Relaxed structures: Ta2C

Biaxial strain was applied to Ta2C in the (0001) plane. Positive strain is tensile. The atoms and the rest of the lattice relaxed, so that the only stress is the imposed one.

Ta2C (P-3m1), +1.2% biaxial strain in the (0001) plane, relaxed in PBEsol (VASP):
{"group": "P-3m1", "cell": {"a": 3.134, "c": 4.891}, "sites": [["C", "1a", 0, 0, 0], ["Ta", "2d", "1/3", "2/3", 0.7476]]}

Ta2C (P-3m1), +2.4% biaxial strain in the (0001) plane, relaxed in PBEsol (VASP):
{"group": "P-3m1", "cell": {"a": 3.171, "c": 4.858}, "sites": [["C", "1a", 0, 0, 0], ["Ta", "2d", "1/3", "2/3", 0.7483]]}

Ta2C (P-3m1), +2.4% biaxial strain in the (0001) plane, other dimensions held, relaxed in PBEsol (VASP):
{"group": "P-3m1", "cell": {"a": 3.171, "c": 4.923}, "sites": [["C", "1a", 0, 0, 0], ["Ta", "2d", "1/3", "2/3", 0.7492]]}
